Sc2FeRuIn2 (Amm2)

Sc2FeRuIn2 was derived from ScRuIn (I4mm) by replacing 50% of the Ru by Fe in an ordered pattern.

How was it computed?
We optimised the atoms and lattice with plane-wave HSE06 in our DFT code, keeping the symmetry. For comparison we relaxed it with r2SCAN (our DFT code), the machine-learned potential MACE-MPA-0 and r2SCAN+rVV10 (our DFT code).

Computing times, on virtual CPUs of a shared AMD EPYC server
Method | k-points | One run
HSE06 (our DFT code) | 5×6×6 | 91 s on 2 CPUs
r2SCAN (our DFT code) | 5×6×6 | 49 s on 1 CPU
r2SCAN+rVV10 (our DFT code) | 5×6×6 | 89 s on 1 CPU
N12-SX (VASP) | 3×3×3 | not given
MACE-MPA-0 | n/a | under 1 s on 1 CPU
One run is the wall time to compute the 6-atom cell from scratch, at fixed geometry with those k-points, plus any analysis of its bands, orbitals and charges, which differs between methods.

The properties listed below are for a state with no moment on Fe. A review of the runs doubts the band gap from N12-SX (VASP), as the k-points may have missed a band edge, or a crossing of bands.

Where are the atoms?
The crystal is orthorhombic (Amm2). Its primitive cell in POSCAR format:
Sc2FeRuIn2
1.0
-4.6661 0 0
0 4.8765 2.3322
0 4.8765 -2.3322
Sc Ru Fe In
2 1 1 2
Direct
0 0.002 0.002
0.5 0.5038 0.5038
0 0.6419 0.6419
0.5 0.1428 0.1428
0.5 0.8012 0.8012
0 0.3017 0.3017

What is known of its stability?
At 0 K, HSE06 finds no imaginary vibration at the zone centre.

What does the calculation predict?
Property | HSE06 | r2SCAN | MACE-MPA-0 | r2SCAN+rVV10
Band gap (eV) | 0.71 | 0.28 | n/a | 0.29
Formation energy (eV/atom) | −0.197 | −0.244 | −0.255 | −0.255
Volume per atom (Å³) | 17.69 | 17.69 | 18.25 | 17.49
Bulk modulus (GPa) | n/a | n/a | 97 | n/a
Shear modulus (GPa) | n/a | n/a | 48 | n/a
Debye temperature from elasticity (K) | n/a | n/a | 327 | n/a
Highest TO phonon at Γ (cm⁻¹) | 292 | 282 | 238 | n/a

All-electron LDA in the program Elk disagrees on the band gap, giving 0.00 eV. Local-orbital LDA in the program SIESTA disagrees on the band gap, giving 0.00 eV.